Computed properties of PtMo3Te2Se6 (Pm)

PtMo3Te2Se6 was built from WMo3Te8 (Pmm2; itself made from MoTe2 by substitution) by replacing W by Pt, then replacing 75% of the Te by Se in an ordered pattern.

Structure relaxed by rVV10 in a DFT program.

Computing times, on virtual CPUs of a shared Intel Xeon (Granite Rapids) server
Method | k-points | One run
rVV10 | 9×2×5 | 3.1 min on 2 CPUs
One run is the wall time to compute the 12-atom cell from scratch, at fixed geometry with those k-points, plus any analysis of its bands, orbitals and charges, which differs between methods.

The density of states is a broadened average over interpolated bands, and can be 20% or more from the value at the Fermi level itself. The geometry comes from the rVV10 functional, which tends to make lattice constants too large, by up to about 3%.

Monoclinic, Pm (No. 6), with a = 6.021 Å, b = 3.439 Å, c = 13.371 Å, β = 90.2°
Mo 1a (0.327, 0, 0.0037), 1b (0.222, 1/2, 0.5049), 1b (0.817, 1/2, 0.0042)
Se 1a (0.338, 0, 0.6383), 1b (0.156, 1/2, 0.1250), 1a (0.314, 0, 0.3680), 1b (0.869, 1/2, 0.6108), 1a (0.656, 0, 0.1291), 1a (0.654, 0, 0.8797)
Te 1b (0.152, 1/2, 0.8631), 1b (0.861, 1/2, 0.3683)
Pt 1a (0.632, 0, 0.5049)

Method | Formation energy (eV/atom) | Volume per atom (Å³) | Density of states within 0.4 eV of E_F (states/eV per atom)
rVV10 | −0.313 | 23.07 | 0.32

It has no band gap in rVV10, and the states at the Fermi level are mainly Mo d and Se p.